Relaxed structures: InGaAl2Sb4

One point defect at a time was put into InGaAl2Sb4: Sb vacancy (next to 2 Al and 2 In); H interstitial. The perfect cell has 32 atoms. Its lattice was held, and the atoms relaxed.

InGaAl2Sb4 (Pmm2), relaxed in PBEsol (VASP):
{"group": "Pmm2", "cell": {"a": 4.414, "b": 4.418, "c": 12.469}, "sites": [["Al", "1a", 0, 0, 0.5009], ["Al", "1d", 0.5, 0.5, 0.2567], ["Ga", "1d", 0.5, 0.5, 0.743], ["In", "1a", 0, 0, 0.999], ["Sb", "1b", 0, 0.5, 0.379], ["Sb", "1b", 0, 0.5, 0.8624], ["Sb", "1c", 0.5, 0, 0.1363], ["Sb", "1c", 0.5, 0, 0.6227]]}

A neutral Sb vacancy (next to 2 Al and 2 In) in InGaAl2Sb4 (Pmm2), 32-atom cell, spin-polarized, relaxed in PBEsol (VASP):
{"group": "Fmm2", "cell": {"a": 8.836, "b": 17.654, "c": 24.939}, "sites": [["Al", "8b", 0.25, 0.25, 0.4997], ["Al", "8c", 0, 0.1246, 0.6265], ["Al", "8c", 0, 0.1254, 0.1237], ["Al", "8d", 0.2352, 0, 0.5024], ["Ga", "8b", 0.25, 0.25, 0.2496], ["Ga", "8d", 0.2444, 0, 0.247], ["In", "8c", 0, 0.0865, 0.8839], ["In", "8c", 0, 0.1348, 0.3715], ["Sb", "4a", 0, 0, 0.1842], ["Sb", "4a", 0, 0, 0.436], ["Sb", "4a", 0, 0, 0.6879], ["Sb", "8c", 0, 0.2338, 0.9393], ["Sb", "8c", 0, 0.2481, 0.1877], ["Sb", "16e", 0.239, 0.1228, 0.8089], ["Sb", "16e", 0.2478, 0.1259, 0.5626]]}

A neutral H interstitial in InGaAl2Sb4 (Pmm2), 32-atom cell, relaxed in PBEsol (VASP):
33
Lattice="0 -8.8361 0 8.8272 -4.4181 0 0 4.4181 12.4693" pbc="T T T"
In 8.804 -13.149 0.076
In 8.804 -8.932 0.076
Sb 2.238 -8.844 1.692
Sb 2.238 -4.401 1.692
Sb 6.598 -8.861 1.761
Sb 6.598 -4.385 1.761
Al 2.232 -6.623 3.178
Al 6.637 -6.623 3.213
Al 2.214 -2.205 3.211
Al 6.602 -2.205 3.269
Sb 0.03 -6.623 4.712
Sb 4.421 -6.623 4.717
Sb 0.013 -2.205 4.734
Sb 4.406 -2.205 4.748
Al 4.433 -8.827 6.229
Al 0.032 -4.424 6.233
Al 4.433 -4.419 6.229
Al 0.032 0.014 6.233
Sb 6.644 -8.812 7.738
Sb 2.239 -4.381 7.735
Sb 6.644 -4.434 7.738
Sb 2.239 -0.029 7.735
Ga 2.476 -6.623 9.123
Ga 6.518 -2.205 9.17
Ga 6.687 -6.623 9.256
Ga 2.246 -2.205 9.267
H 1.125 2.213 10.149
Sb 0.045 -2.205 10.729
Sb 4.534 -6.623 10.76
Sb 4.413 -2.205 10.759
Sb 8.302 -2.205 11.088
In 4.451 -4.414 12.453
In 4.451 0.005 12.453
